Relaxed structures: Zr2Ir

In Zr2Ir, one Zr atom in 16 was replaced by V, Nb or Hf. All runs used one cell of 24 atoms, in which the atoms and the lattice relaxed.

Zr2Ir (I4/mcm), relaxed in PBEsol (Quantum ESPRESSO):
{"group": "I4/mcm", "cell": {"a": 6.462, "c": 5.645}, "sites": [["Ir", "4a", 0, 0, 0.25], ["Zr", "8h", 0.169, 0.331, 0]]}

V substituting for Zr in Zr2Ir (I4/mcm), 1 in 16, relaxed in PBEsol (Quantum ESPRESSO):
{"group": "Imm2", "cell": {"a": 9.074, "b": 11.187, "c": 9.114}, "sites": [["Ir", "8e", 0.2374, 0.3775, 0.2563], ["Ir", "8e", 0.2451, 0.3752, 0.7489], ["V", "2b", 0, 0.5, 0.3154], ["Zr", "2a", 0, 0, 0.3408], ["Zr", "2a", 0, 0, 0.6675], ["Zr", "2b", 0, 0.5, 0.6423], ["Zr", "4c", 0.166, 0, 0.9993], ["Zr", "4c", 0.1694, 0.5, 0.001], ["Zr", "4d", 0, 0.2488, 0.8311], ["Zr", "4d", 0, 0.2502, 0.1696], ["Zr", "8e", 0.1686, 0.247, 0.5028]]}

Nb substituting for Zr in Zr2Ir (I4/mcm), 1 in 16, relaxed in PBEsol (Quantum ESPRESSO):
{"group": "Imm2", "cell": {"a": 9.106, "b": 11.208, "c": 9.138}, "sites": [["Ir", "8e", 0.248, 0.3761, 0.2477], ["Ir", "8e", 0.2492, 0.1252, 0.2532], ["Nb", "2b", 0, 0.5, 0.3383], ["Zr", "2a", 0, 0, 0.3299], ["Zr", "2a", 0, 0, 0.672], ["Zr", "2b", 0, 0.5, 0.6524], ["Zr", "4c", 0.1674, 0.5, 0.0005], ["Zr", "4c", 0.1704, 0, 0.9996], ["Zr", "4d", 0, 0.2506, 0.8315], ["Zr", "4d", 0, 0.2521, 0.1693], ["Zr", "8e", 0.1668, 0.2528, 0.5005]]}

Hf substituting for Zr in Zr2Ir (I4/mcm), 1 in 16, relaxed in PBEsol (Quantum ESPRESSO):
{"group": "Imm2", "cell": {"a": 9.122, "b": 11.288, "c": 9.145}, "sites": [["Hf", "2b", 0, 0.5, 0.3279], ["Ir", "8e", 0.2474, 0.3751, 0.2518], ["Ir", "8e", 0.2497, 0.375, 0.749], ["Zr", "2a", 0, 0, 0.334], ["Zr", "2a", 0, 0, 0.668], ["Zr", "2b", 0, 0.5, 0.6709], ["Zr", "4c", 0.1694, 0, 0.9999], ["Zr", "4c", 0.1697, 0.5, 0.0003], ["Zr", "4d", 0, 0.2496, 0.8298], ["Zr", "4d", 0, 0.2496, 0.1681], ["Zr", "8e", 0.1688, 0.2493, 0.5]]}
